Relaxed structures: Fe3Ga

Films of Fe3Ga with (110) faces were cut to different thicknesses. Each has the bulk's composition, and bare surfaces. The in-plane lattice was held at the bulk's, and all atoms relaxed.

The (110) surface of Fe3Ga (Fm-3m), 4.0 Å film, spin-polarized, relaxed in PBEsol (GPAW):
8
Lattice="4.0285 0 0 0 5.6972 0 0 0 15.0031" pbc="T T F"
Ga 2.014 2.849 6.139
Fe 2.014 0 6.378
Fe 0 1.456 6.704
Fe 0 4.241 6.704
Fe 2.014 1.393 8.299
Fe 2.014 4.305 8.299
Fe 0 2.849 8.625
Ga 0 0 8.864

The (110) surface of Fe3Ga (Fm-3m), 6.0 Å film, spin-polarized, relaxed in PBEsol (GPAW):
12
Lattice="4.0285 0 0 0 5.6972 0 0 0 17.0062" pbc="T T F"
Ga 2.014 2.849 6.326
Fe 0 1.403 6.484
Fe 0 4.295 6.484
Fe 2.014 0 6.602
Ga 0 0 8.503
Fe 2.014 1.474 8.503
Fe 0 2.849 8.503
Fe 2.014 4.224 8.503
Fe 2.014 0 10.404
Fe 0 1.403 10.522
Fe 0 4.295 10.522
Ga 2.014 2.849 10.68

The (110) surface of Fe3Ga (Fm-3m), 8.0 Å film, spin-polarized, relaxed in PBEsol (GPAW):
16
Lattice="4.0285 0 0 0 5.6972 0 0 0 19.0093" pbc="T T F"
Ga 2.014 2.849 6.18
Fe 2.014 0 6.46
Fe 0 1.44 6.589
Fe 0 4.257 6.589
Fe 2.014 1.442 8.363
Fe 2.014 4.255 8.363
Ga 0 0 8.618
Fe 0 2.849 8.579
Fe 2.014 0 10.43
Ga 2.014 2.849 10.391
Fe 0 1.407 10.647
Fe 0 4.29 10.647
Fe 2.014 1.408 12.42
Fe 2.014 4.289 12.42
Fe 0 2.849 12.55
Ga 0 0 12.829
